Relaxed structures: SrCdSbBr

In SrCdSbBr, a fraction x of the Sr atoms was replaced by Ba. Every composition used one cell of 16 atoms with 4 of these sites, and the atoms and the lattice relaxed.

SrCdSbBr (C2/m), relaxed in PBEsol (VASP):
{"group": "C2/m", "cell": {"a": 8.147, "b": 4.707, "c": 13.416, "beta": 101.69}, "sites": [["Br", "4i", 0.1993, 0, 0.5973], ["Cd", "4i", 0.1922, 0.5, 0.0773], ["Sb", "4i", 0.1175, 0.5, 0.8521], ["Sr", "4i", 0.099, 0, 0.2978]]}

BaCdSbBr (C2/m), relaxed in PBEsol (VASP):
{"group": "C2/m", "cell": {"a": 8.437, "b": 4.867, "c": 13.375, "beta": 102.72}, "sites": [["Ba", "4i", 0.0979, 0, 0.3038], ["Br", "4i", 0.1967, 0, 0.5871], ["Cd", "4i", 0.1879, 0.5, 0.0818], ["Sb", "4i", 0.1251, 0.5, 0.8561]]}
